Relaxed structures: Sn3Ge4Si5

One point defect at a time was put into Sn3Ge4Si5: Si vacancy (next to 2 Ge, 1 Si and 1 Sn); Ge vacancy (site 1 of 4); Ge vacancy (site 4 of 4). The perfect cell has 24 atoms. Its lattice was held, and the atoms relaxed.

Sn3Ge4Si5 (P1), relaxed in r2SCAN:
24
Lattice="0.0012 -4.0722 6.7416 -0.0054 -4.0717 -6.7413 10.6438 2.0415 0.0051" pbc="T T T"
Ge 8.105 -2.031 -3.852
Ge 4.668 -4.069 -3.783
Si 5.83 -2.033 -3.071
Sn 9.509 -4.067 -3.035
Si 2.382 -4.07 -2.936
Sn 5.88 -6.106 -0.479
Sn 5.882 -2.034 -0.479
Ge 2.338 -4.071 -0.442
Ge 2.34 0.001 -0.442
Sn 9.544 -4.068 -0.261
Sn 9.546 0.004 -0.261
Si 1.352 -6.107 0.502
Si 8.238 -6.103 0.517
Ge 4.6 -4.069 0.475
Si 1.354 -2.035 0.502
Si 8.24 -2.031 0.517
Ge 4.602 0.003 0.475
Si 1.377 -6.107 2.916
Si 1.379 -2.035 2.915
Ge 8.109 -2.032 2.889
Ge 4.672 -4.07 2.958
Sn 9.512 -4.068 3.707
Si 5.833 -2.034 3.671
Si 2.385 -4.071 3.805

Sn3Ge4Si5 (P1), relaxed in PBEsol:
24
Lattice="0.0019 -4.0609 6.7136 0.0006 -4.0605 -6.7134 10.6354 2.0271 0.0009" pbc="T T T"
Ge 4.664 -4.062 -3.764
Ge 8.1 -2.033 -3.836
Si 5.825 -2.032 -3.063
Sn 9.519 -4.063 -3.029
Si 2.38 -4.061 -2.925
Sn 5.882 -6.092 -0.481
Sn 5.881 -2.032 -0.481
Ge 2.334 -4.062 -0.446
Ge 2.333 -0.001 -0.446
Sn 9.55 -4.063 -0.259
Sn 9.549 -0.003 -0.26
Si 1.361 -6.092 0.501
Si 8.235 -6.094 0.507
Ge 4.594 -4.062 0.472
Si 1.36 -2.031 0.5
Si 8.234 -2.033 0.506
Ge 4.593 -0.001 0.472
Si 1.387 -6.092 2.905
Ge 4.665 -4.062 2.95
Si 1.385 -2.031 2.905
Ge 8.101 -2.033 2.878
Sn 9.519 -4.063 3.684
Si 5.826 -2.032 3.651
Si 2.381 -4.062 3.788

A neutral Si vacancy (next to 2 Ge, 1 Si and 1 Sn) in Sn3Ge4Si5 (P1), 24-atom cell, relaxed in r2SCAN:
23
Lattice="0.0012 -4.0722 6.7416 -0.0054 -4.0717 -6.7413 10.6438 2.0415 0.0051" pbc="T T T"
Ge 4.588 -4.049 -3.844
Ge 8.082 -2.063 -3.82
Si 2.266 -4.027 -3.075
Si 5.785 -2.043 -3.085
Sn 9.381 0.018 -2.885
Sn 9.543 -4.074 -2.781
Ge 2.126 -4.078 -0.587
Ge 2.185 0.014 -0.57
Sn 5.985 -6.046 -0.484
Sn 5.9 -2.097 -0.466
Sn 9.442 0.004 -0.121
Sn 0.154 -6.111 0.123
Ge 4.421 -4.126 0.418
Si 1.314 -2.028 0.432
Ge 4.529 0.047 0.406
Si 8.388 -2.277 0.54
Si 8.429 -5.851 0.568
Si 1.131 -6.105 2.819
Si 1.328 -2.042 2.834
Ge 4.594 -4.092 2.913
Ge 8.064 -1.994 2.896
Si 5.762 -2.025 3.64
Si 2.276 -4.119 3.686

A neutral Si vacancy (next to 2 Ge, 1 Si and 1 Sn) in Sn3Ge4Si5 (P1), 24-atom cell, relaxed in PBEsol:
23
Lattice="0.0019 -4.0609 6.7136 0.0006 -4.0605 -6.7134 10.6354 2.0271 0.0009" pbc="T T T"
Ge 4.58 -4.043 -3.828
Ge 8.079 -2.062 -3.844
Si 2.257 -4.021 -3.059
Si 5.783 -2.039 -3.089
Sn 9.366 0.014 -2.856
Sn 9.503 -4.071 -2.72
Ge 2.12 -4.064 -0.584
Ge 2.188 0.014 -0.559
Sn 6.011 -6.024 -0.498
Sn 5.92 -2.104 -0.475
Sn 9.397 -0.004 -0.08
Sn 0.242 -6.099 0.159
Ge 4.412 -4.121 0.41
Si 1.297 -2.021 0.445
Ge 4.537 0.043 0.396
Si 8.464 -5.748 0.518
Si 8.419 -2.378 0.481
Si 1.127 -6.089 2.826
Si 1.296 -2.039 2.845
Ge 8.058 -1.996 2.835
Ge 4.578 -4.082 2.903
Si 5.76 -2.025 3.604
Si 2.262 -4.107 3.68

A neutral Ge vacancy (site 1 of 4) in Sn3Ge4Si5 (P1), 24-atom cell, relaxed in r2SCAN:
23
Lattice="0.0012 -4.0722 6.7416 -0.0054 -4.0717 -6.7413 10.6438 2.0415 0.0051" pbc="T T T"
Si 7.951 -2.036 -4.311
Ge 4.699 -4.102 -3.8
Sn 9.418 -3.969 -3.264
Si 5.848 -2.027 -3.173
Si 2.375 -4.084 -3.041
Sn 5.886 -2.023 -0.575
Ge 2.334 -4.111 -0.543
Ge 2.4 0.033 -0.531
Sn 9.375 -4.253 -0.425
Sn 9.437 0.174 -0.408
Sn 6.38 -6.065 -0.242
Si 1.271 -6.139 0.385
Ge 4.664 -4.107 0.43
Si 1.351 -2.019 0.375
Si 8.255 -2.032 0.38
Ge 4.715 0.073 0.435
Ge 8.117 -2.043 2.739
Si 1.351 -6.124 2.802
Si 1.348 -2.028 2.793
Ge 4.684 -4.031 2.936
Sn 9.428 -4.182 3.491
Si 2.358 -4.065 3.706
Si 5.93 -2.034 3.752

A neutral Ge vacancy (site 1 of 4) in Sn3Ge4Si5 (P1), 24-atom cell, relaxed in PBEsol:
23
Lattice="0.0019 -4.0609 6.7136 0.0006 -4.0605 -6.7134 10.6354 2.0271 0.0009" pbc="T T T"
Si 8.114 -2.048 -4.414
Ge 4.712 -4.077 -3.826
Si 5.958 -2.026 -3.273
Sn 9.443 -3.972 -3.137
Sn 9.43 -0.113 -3.127
Si 2.385 -4.064 -3.03
Sn 5.931 -2.024 -0.65
Ge 2.267 -4.093 -0.546
Ge 2.373 0.021 -0.533
Sn 6.311 -6.03 -0.366
Sn 9.293 -4.385 -0.278
Sn 9.357 0.292 -0.253
Si 1.248 -6.138 0.407
Ge 4.61 -4.074 0.378
Si 1.318 -2.005 0.402
Si 8.282 -2.04 0.382
Ge 4.696 0.057 0.388
Ge 8.121 -2.042 2.741
Si 1.348 -6.104 2.816
Si 1.364 -2.034 2.811
Ge 4.704 -4.04 2.877
Si 2.384 -4.069 3.69
Si 5.906 -2.029 3.676

A neutral Ge vacancy (site 4 of 4) in Sn3Ge4Si5 (P1), 24-atom cell, relaxed in r2SCAN:
23
Lattice="0.0012 -4.0722 6.7416 -0.0054 -4.0717 -6.7413 10.6438 2.0415 0.0051" pbc="T T T"
Ge 4.76 -4.08 -3.811
Ge 8.197 -2.05 -3.795
Sn 9.645 -4.076 -2.988
Si 5.907 -2.072 -3.004
Sn 9.622 0.005 -3.004
Si 2.491 -4.046 -2.913
Sn 5.875 -5.869 -0.367
Ge 2.648 -3.976 -0.434
Sn 5.708 -2.431 -0.369
Ge 2.428 0.039 -0.409
Sn 9.706 -4.035 -0.195
Sn 9.58 -0.052 -0.226
Si 1.576 -6.006 0.539
Si 1.477 -2.031 0.53
Ge 4.732 -0.032 0.456
Si 8.319 -6.084 0.565
Si 8.193 -2.094 0.552
Si 1.506 -6.071 2.945
Si 1.511 -2.022 2.938
Ge 8.188 -2.024 2.938
Ge 4.833 -4.082 2.995
Si 5.91 -2.023 3.739
Si 2.53 -4.047 3.831

A neutral Ge vacancy (site 4 of 4) in Sn3Ge4Si5 (P1), 24-atom cell, relaxed in PBEsol:
23
Lattice="0.0019 -4.0609 6.7136 0.0006 -4.0605 -6.7134 10.6354 2.0271 0.0009" pbc="T T T"
Ge 4.769 -4.076 -3.797
Ge 8.173 -2.057 -3.772
Si 1.52 -1.995 -3.775
Sn 9.658 -4.074 -2.975
Si 5.882 -2.061 -2.977
Sn 9.628 -0.004 -3
Si 2.506 -4.032 -2.887
Ge 2.713 -3.947 -0.411
Ge 2.433 0.044 -0.422
Sn 5.853 -5.825 -0.349
Sn 5.643 -2.501 -0.346
Sn 9.726 -4.02 -0.18
Sn 9.576 -0.067 -0.219
Ge 4.743 -0.045 0.444
Si 1.613 -5.977 0.54
Si 8.15 -2.105 0.537
Si 1.483 -2.018 0.53
Si 8.311 -6.066 0.557
Ge 4.826 -4.08 2.861
Si 1.522 -2.008 2.93
Ge 8.162 -2.024 2.926
Si 5.884 -2.04 3.731
Si 2.546 -4.032 3.8
